Relaxed structures: NbN

A uniaxial stress strained NbN along [0001]. Positive strain is tensile. The atoms and the rest of the lattice relaxed, so that the only stress is the imposed one.

NbN (P63/mmc), relaxed in BEEF-vdW (VASP):
{"group": "P6_3/mmc", "cell": {"a": 2.984, "c": 5.591}, "sites": [["N", "2a", 0, 0, 0], ["Nb", "2c", "1/3", "2/3", 0.25]]}

NbN (P63/mmc), relaxed in HSE12 (our DFT code):
{"group": "P6_3/mmc", "cell": {"a": 2.945, "c": 5.544}, "sites": [["N", "2a", 0, 0, 0], ["Nb", "2c", "1/3", "2/3", 0.25]]}

NbN (P63/mmc), -1.6% uniaxial strain along [0001], relaxed in r2SCAN (our DFT code):
{"group": "P6_3/mmc", "cell": {"a": 2.979, "c": 5.494}, "sites": [["N", "2a", 0, 0, 0], ["Nb", "2c", "1/3", "2/3", 0.25]]}

NbN (P63/mmc), -1.6% uniaxial strain along [0001], relaxed in PBEsol (our DFT code):
{"group": "P6_3/mmc", "cell": {"a": 2.969, "c": 5.421}, "sites": [["N", "2a", 0, 0, 0], ["Nb", "2c", "1/3", "2/3", 0.25]]}

NbN (P63/mmc), -1.6% uniaxial strain along [0001], relaxed in LDA (VASP):
{"group": "P6_3/mmc", "cell": {"a": 2.954, "c": 5.389}, "sites": [["N", "2a", 0, 0, 0], ["Nb", "2c", "1/3", "2/3", 0.25]]}

NbN (P63/mmc), -1.6% uniaxial strain along [0001], relaxed in r2SCAN+rVV10 (VASP):
{"group": "P6_3/mmc", "cell": {"a": 2.974, "c": 5.486}, "sites": [["N", "2a", 0, 0, 0], ["Nb", "2c", "1/3", "2/3", 0.25]]}

NbN (P63/mmc), -1.6% uniaxial strain along [0001], relaxed in HSE06 (our DFT code):
{"group": "P6_3/mmc", "cell": {"a": 2.96, "c": 5.455}, "sites": [["N", "2a", 0, 0, 0], ["Nb", "2c", "1/3", "2/3", 0.25]]}

NbN (P63/mmc), -1.6% uniaxial strain along [0001], relaxed in HSE12 (our DFT code):
{"group": "P6_3/mmc", "cell": {"a": 2.954, "c": 5.455}, "sites": [["N", "2a", 0, 0, 0], ["Nb", "2c", "1/3", "2/3", 0.25]]}

NbN (P63/mmc), -0.8% uniaxial strain along [0001], relaxed in r2SCAN (our DFT code):
{"group": "P6_3/mmc", "cell": {"a": 2.974, "c": 5.539}, "sites": [["N", "2a", 0, 0, 0], ["Nb", "2c", "1/3", "2/3", 0.25]]}

NbN (P63/mmc), -0.8% uniaxial strain along [0001], relaxed in PBEsol (our DFT code):
{"group": "P6_3/mmc", "cell": {"a": 2.964, "c": 5.465}, "sites": [["N", "2a", 0, 0, 0], ["Nb", "2c", "1/3", "2/3", 0.25]]}

NbN (P63/mmc), -0.8% uniaxial strain along [0001], relaxed in LDA (VASP):
{"group": "P6_3/mmc", "cell": {"a": 2.948, "c": 5.433}, "sites": [["N", "2a", 0, 0, 0], ["Nb", "2c", "1/3", "2/3", 0.25]]}

NbN (P63/mmc), -0.8% uniaxial strain along [0001], relaxed in r2SCAN+rVV10 (VASP):
{"group": "P6_3/mmc", "cell": {"a": 2.969, "c": 5.531}, "sites": [["N", "2a", 0, 0, 0], ["Nb", "2c", "1/3", "2/3", 0.25]]}

NbN (P63/mmc), -0.8% uniaxial strain along [0001], relaxed in HSE06 (our DFT code):
{"group": "P6_3/mmc", "cell": {"a": 2.955, "c": 5.499}, "sites": [["N", "2a", 0, 0, 0], ["Nb", "2c", "1/3", "2/3", 0.25]]}

NbN (P63/mmc), -0.8% uniaxial strain along [0001], relaxed in HSE12 (our DFT code):
{"group": "P6_3/mmc", "cell": {"a": 2.949, "c": 5.5}, "sites": [["N", "2a", 0, 0, 0], ["Nb", "2c", "1/3", "2/3", 0.25]]}

NbN (P63/mmc), +0.8% uniaxial strain along [0001], relaxed in r2SCAN (our DFT code):
{"group": "P6_3/mmc", "cell": {"a": 2.965, "c": 5.628}, "sites": [["N", "2a", 0, 0, 0], ["Nb", "2c", "1/3", "2/3", 0.25]]}

NbN (P63/mmc), +0.8% uniaxial strain along [0001], relaxed in LDA (VASP):
{"group": "P6_3/mmc", "cell": {"a": 2.938, "c": 5.52}, "sites": [["N", "2a", 0, 0, 0], ["Nb", "2c", "1/3", "2/3", 0.25]]}

NbN (P63/mmc), +0.8% uniaxial strain along [0001], relaxed in r2SCAN+rVV10 (VASP):
{"group": "P6_3/mmc", "cell": {"a": 2.96, "c": 5.62}, "sites": [["N", "2a", 0, 0, 0], ["Nb", "2c", "1/3", "2/3", 0.25]]}

NbN (P63/mmc), +0.8% uniaxial strain along [0001], relaxed in HSE06 (our DFT code):
{"group": "P6_3/mmc", "cell": {"a": 2.946, "c": 5.588}, "sites": [["N", "2a", 0, 0, 0], ["Nb", "2c", "1/3", "2/3", 0.25]]}

NbN (P63/mmc), +0.8% uniaxial strain along [0001], relaxed in HSE12 (our DFT code):
{"group": "P6_3/mmc", "cell": {"a": 2.941, "c": 5.588}, "sites": [["N", "2a", 0, 0, 0], ["Nb", "2c", "1/3", "2/3", 0.25]]}

NbN (P63/mmc), +1.6% uniaxial strain along [0001], relaxed in r2SCAN (our DFT code):
{"group": "P6_3/mmc", "cell": {"a": 2.96, "c": 5.673}, "sites": [["N", "2a", 0, 0, 0], ["Nb", "2c", "1/3", "2/3", 0.25]]}

NbN (P63/mmc), +1.6% uniaxial strain along [0001], relaxed in LDA (VASP):
{"group": "P6_3/mmc", "cell": {"a": 2.933, "c": 5.564}, "sites": [["N", "2a", 0, 0, 0], ["Nb", "2c", "1/3", "2/3", 0.25]]}

NbN (P63/mmc), +1.6% uniaxial strain along [0001], relaxed in BEEF-vdW (VASP):
{"group": "P6_3/mmc", "cell": {"a": 2.975, "c": 5.68}, "sites": [["N", "2a", 0, 0, 0], ["Nb", "2c", "1/3", "2/3", 0.25]]}

NbN (P63/mmc), +1.6% uniaxial strain along [0001], relaxed in r2SCAN+rVV10 (VASP):
{"group": "P6_3/mmc", "cell": {"a": 2.956, "c": 5.665}, "sites": [["N", "2a", 0, 0, 0], ["Nb", "2c", "1/3", "2/3", 0.25]]}

NbN (P63/mmc), +1.6% uniaxial strain along [0001], relaxed in HSE06 (our DFT code):
{"group": "P6_3/mmc", "cell": {"a": 2.942, "c": 5.632}, "sites": [["N", "2a", 0, 0, 0], ["Nb", "2c", "1/3", "2/3", 0.25]]}

NbN (P63/mmc), +1.6% uniaxial strain along [0001], relaxed in HSE12 (our DFT code):
{"group": "P6_3/mmc", "cell": {"a": 2.937, "c": 5.633}, "sites": [["N", "2a", 0, 0, 0], ["Nb", "2c", "1/3", "2/3", 0.25]]}

NbN (P63/mmc), +1.6% uniaxial strain along [0001], other dimensions held, relaxed in r2SCAN (our DFT code):
{"group": "P6_3/mmc", "cell": {"a": 2.969, "c": 5.673}, "sites": [["N", "2a", 0, 0, 0], ["Nb", "2c", "1/3", "2/3", 0.25]]}

NbN (P63/mmc), +1.6% uniaxial strain along [0001], other dimensions held, relaxed in PBEsol (our DFT code):
{"group": "P6_3/mmc", "cell": {"a": 2.958, "c": 5.597}, "sites": [["N", "2a", 0, 0, 0], ["Nb", "2c", "1/3", "2/3", 0.25]]}

NbN (P63/mmc), +1.6% uniaxial strain along [0001], other dimensions held, relaxed in LDA (VASP):
{"group": "P6_3/mmc", "cell": {"a": 2.943, "c": 5.564}, "sites": [["N", "2a", 0, 0, 0], ["Nb", "2c", "1/3", "2/3", 0.25]]}

NbN (P63/mmc), +1.6% uniaxial strain along [0001], other dimensions held, relaxed in r2SCAN+rVV10 (VASP):
{"group": "P6_3/mmc", "cell": {"a": 2.964, "c": 5.665}, "sites": [["N", "2a", 0, 0, 0], ["Nb", "2c", "1/3", "2/3", 0.25]]}

NbN (P63/mmc), +1.6% uniaxial strain along [0001], other dimensions held, relaxed in HSE06 (our DFT code):
{"group": "P6_3/mmc", "cell": {"a": 2.951, "c": 5.632}, "sites": [["N", "2a", 0, 0, 0], ["Nb", "2c", "1/3", "2/3", 0.25]]}

NbN (P63/mmc), +1.6% uniaxial strain along [0001], other dimensions held, relaxed in HSE12 (our DFT code):
{"group": "P6_3/mmc", "cell": {"a": 2.945, "c": 5.633}, "sites": [["N", "2a", 0, 0, 0], ["Nb", "2c", "1/3", "2/3", 0.25]]}
